Mn5Pd10In4Sb (R-3m)

The starting structure is Materials Project mp-1221408.

Method
VASP relaxed the atoms and the lattice in PBE, with PBE PAW potentials (Mn_pv, Pd, In_d, Sb), a 520 eV cutoff, Gaussian smearing of 0.1 eV and 7×7×7 k-points along the computed cell's own vectors. The spins are collinear and spin–orbit coupling is left out, so no moment has an orbital part. An atom's moment is the part within a sphere round it, so the atoms' moments needn't add up to the cell's. In a test, such moments on V to Ni lay typically 0.2 to 0.4 μB from measured ordered moments. In a test, a search of spin orders like the one below ended with antiparallel spins for three in four known antiferromagnets, and with parallel ones for seven in eight ferromagnets.

Computing times, on virtual CPUs of a shared server
Method | k-points | Work | Runs | Total CPU time
PBE (VASP) | 7×7×7 | 1 cell of 20 atoms, relaxed | 4 | 13 h
A total includes any relaxation, mostly from another method's geometry, and further runs for band edges, spin states, other properties or references, whose cells and meshes can differ.

The PBE formation energy is against the pure elements, each relaxed by the same method, and has no fitted corrections. In a test on known compounds, such values lay typically 0.05 eV per atom from measured enthalpies, and over 0.18 in one case of ten. It doesn't show whether the crystal is stable against other compounds.

Results
Property | Method and value
Net spin moment of the 20-atom cell | PBE gives 21.25 μB
Formation energy | PBE gives −0.364 eV/atom
Volume | PBE gives 16.56 Å³ per atom

In PBE the state given has parallel spins, and no gap or one of under 0.1 eV. Its spins started with sizes of 4 μB on Mn. The crystal was first relaxed from a start with parallel spins, and two other patterns of signs were then tried at that geometry. The first state is the one given. The nearest other had antiparallel spins that don't cancel, with a net moment of 4.39 μB for this cell, and lay 17 meV per atom of Mn above it. An order that wasn't tried may lie lower. The relaxation kept the symmetry of the atoms and their starting spins. Any distortions of under 0.02 Å were then averaged out.

Structure
The crystal is trigonal (R-3m). Its 20-atom cell in JSON:
{"lattice_angstrom": [[-2.2707, 3.9329, 0.0], [2.2707, 3.9329, 0.0], [-2.2707, -1.311, -18.5467]], "species": ["Mn", "Mn", "Mn", "Mn", "Mn", "Pd", "Pd", "Pd", "Pd", "Pd", "Pd", "Pd", "Pd", "Pd", "Pd", "In", "In", "In", "In", "Sb"], "fractional": [[0.7011, 0.5978, 0.8967], [0.5, 0.0, 0.5], [0.1001, 0.7998, 0.6996], [0.2989, 0.4022, 0.1033], [0.8999, 0.2002, 0.3004], [0.0499, 0.9003, 0.8504], [0.85, 0.3, 0.4499], [0.4502, 0.0997, 0.6495], [0.6504, 0.6992, 0.0488], [0.2497, 0.5006, 0.251], [0.3496, 0.3008, 0.9512], [0.15, 0.7, 0.5501], [0.7503, 0.4994, 0.749], [0.9501, 0.0997, 0.1496], [0.5498, 0.9003, 0.3505], [0.5998, 0.8005, 0.2007], [0.1998, 0.6004, 0.4006], [0.8002, 0.3996, 0.5994], [0.4002, 0.1995, 0.7993], [0.0, 0.0, 0.0]]}

Spin moments in μB, in the same order of atoms:
PBE: 3.95 3.95 3.95 3.95 3.95 0.09 0.10 0.09 0.06 0.09 0.06 0.10 0.09 0.09 0.09 −0.04 −0.04 −0.04 −0.04 −0.02